Monoclinic Zr8SnSi3Ge4 from first principles

This crystal was modelled from ZrSi (Pnma) by making a 1 + 1 superlattice of Si and Ge (010) planes, then replacing 25% of the Si by Sn in an ordered pattern.

r2SCAN: meta-GGA DFT (VASP), gave the structure
PBEsol: plane-wave DFT (GPAW), relaxed for itself
PET-OMat-S: machine-learned potential, relaxed for itself

Computing times, on virtual CPUs of a shared Intel Xeon server
Method | k-points | One run
r2SCAN (VASP) | 6×6×6 | not given
r2SCAN (GPAW) | 6×6×6 | 24 min on 8 CPUs
PBEsol (GPAW) | 6×6×6 | 8.7 min on 8 CPUs
PET-OMat-S | n/a | under 1 s on 1 CPU
One run is the wall time to compute the 16-atom cell from scratch, at fixed geometry with those k-points, plus any analysis of its bands, orbitals and charges, which differs between methods.

The density of states is a broadened average over interpolated bands, and can be 20% or more from the value at the Fermi level itself.

The crystal is monoclinic, Cm (No. 8), with a = 10.835 Å, b = 7.825 Å, c = 8.937 Å, β = 127.1°. Its sites are Ge 4b (0.2726, 0.244, 0.951), 4b (0.4240, 0.253, 0.455); Sn 2a (0.9777, 0, 0.049); Si 2a (0.4703, 0, 0.045), 2a (0.3209, 0, 0.537), 2a (0.8304, 0, 0.554); Zr 4b (0.4669, 0.239, 0.813), 2a (0.7714, 0, 0.177), 2a (0.2914, 0, 0.186), 2a (0.1509, 0, 0.673), 2a (0.6458, 0, 0.671), 4b (0.1070, 0.261, 0.334).

At 0 K, PET-OMat-S finds no imaginary vibration in a supercell of 64 atoms. Its r2SCAN energy of mixing from Zr2SiGe and Zr2SnGe in the Pmc21 structure is +8 meV/atom.

Property | Method and value
Formation energy (eV/atom) | r2SCAN gives −0.847, PBEsol gives −0.887, PET-OMat-S gives −0.783
Volume per atom (Å³) | r2SCAN gives 18.88, PBEsol gives 18.40, PET-OMat-S gives 19.06
Bulk modulus (GPa) | PET-OMat-S gives 121
Density of states within 0.4 eV of E_F (states/eV per atom) | r2SCAN gives 0.31, PBEsol gives 0.32

It has no band gap in r2SCAN, and the states at the Fermi level are mainly Zr d.